Relaxed structures: LiGaTe2

Films of LiGaTe2 with (11-20) faces were cut to different thicknesses. Each has the bulk's composition, and bare surfaces. Indices refer to the conventional cell of the ordered crystal (R3m). The in-plane lattice was held at the bulk's, and all atoms relaxed.

The (11-20) surface of LiGaTe2 (R3m), 6.6 Å film, relaxed in PBE:
12
Lattice="7.7047 0 0 -2.5249 7.2101 0 0 0 17.4106" pbc="T T F"
Te -1.137 6.296 6.091
Te 3.85 2.746 6.475
Li -1.195 3.671 6.761
Ga 3.431 0.216 6.948
Te 0.13 2.488 8.705
Ga 2.505 3.449 8.705
Te 2.668 6.271 8.705
Li -2.092 6.996 8.705
Ga 3.431 0.216 10.463
Li -1.195 3.671 10.649
Te 3.85 2.746 10.935
Te -1.137 6.296 11.32

The (11-20) surface of LiGaTe2 (R3m), 11.0 Å film, relaxed in PBE:
20
Lattice="7.7047 0 0 -2.5249 7.2101 0 0 0 21.8212" pbc="T T F"
Te -1.085 6.381 5.923
Te 3.868 2.742 6.602
Li -1.22 3.823 6.738
Ga 3.413 0.2 7.033
Li -2.191 7.091 8.432
Te 0.027 2.555 8.653
Ga 2.406 3.456 8.72
Te 2.638 6.265 8.761
Te 3.905 2.703 10.911
Li -0.989 3.575 10.911
Te -1.268 6.266 10.911
Ga 1.126 7.147 10.911
Ga 2.406 3.456 13.102
Te 2.638 6.265 13.06
Te 0.027 2.555 13.168
Li -2.191 7.091 13.389
Ga 3.413 0.2 14.788
Li -1.22 3.823 15.083
Te 3.868 2.742 15.219
Te -1.085 6.381 15.899

The (11-20) surface of LiGaTe2 (R3m), 15.4 Å film, relaxed in PBE:
28
Lattice="7.7047 0 0 -2.5249 7.2101 0 0 0 26.2319" pbc="T T F"
Te -0.984 6.426 5.838
Te 3.915 2.759 6.693
Li -1.183 3.9 6.715
Ga 3.457 0.207 7.08
Li -2.195 7.135 8.282
Te 0.023 2.582 8.614
Ga 2.401 3.474 8.767
Te 2.654 6.273 8.831
Te -1.312 6.282 10.74
Li -1.045 3.61 10.839
Te 3.869 2.682 10.989
Ga 1.08 7.12 10.974
Te -0.088 2.622 13.116
Ga 2.309 3.44 13.116
Te 2.578 6.249 13.116
Li -2.296 7.165 13.116
Te 3.869 2.682 15.243
Ga 1.08 7.12 15.258
Li -1.045 3.61 15.393
Te -1.312 6.282 15.492
Te 2.654 6.273 17.401
Ga 2.401 3.474 17.465
Te 0.023 2.582 17.618
Li -2.195 7.135 17.949
Ga 3.457 0.207 19.152
Te 3.915 2.759 19.539
Li -1.183 3.9 19.517
Te -0.984 6.426 20.394

The (11-20) surface of LiGaTe2 (R3m), 19.8 Å film, relaxed in PBE:
36
Lattice="7.7047 0 0 -2.5249 7.2101 0 0 0 30.6425" pbc="T T F"
Te -0.898 6.459 5.801
Li -1.13 3.948 6.705
Te 3.973 2.777 6.754
Ga 3.509 0.221 7.112
Li -2.161 7.167 8.212
Te 0.053 2.602 8.594
Ga 2.429 3.49 8.806
Te 2.693 6.286 8.874
Te -1.292 6.293 10.659
Li -1.049 3.627 10.802
Te 3.874 2.686 11.047
Ga 1.089 7.123 11.007
Li -2.342 7.189 12.979
Te -0.112 2.633 13.078
Ga 2.284 3.449 13.155
Te 2.554 6.249 13.173
Te 3.809 2.652 15.321
Li -1.125 3.625 15.321
Te -1.398 6.273 15.321
Ga 1.006 7.08 15.321
Ga 2.284 3.449 17.487
Te 2.554 6.249 17.47
Te -0.112 2.633 17.565
Li -2.342 7.189 17.664
Te 3.874 2.686 19.595
Ga 1.089 7.123 19.636
Li -1.049 3.627 19.841
Te -1.292 6.293 19.984
Ga 2.429 3.49 21.837
Te 2.693 6.286 21.768
Te 0.053 2.602 22.049
Li -2.161 7.167 22.431
Ga 3.509 0.221 23.53
Te 3.973 2.777 23.889
Li -1.13 3.948 23.937
Te -0.898 6.459 24.841
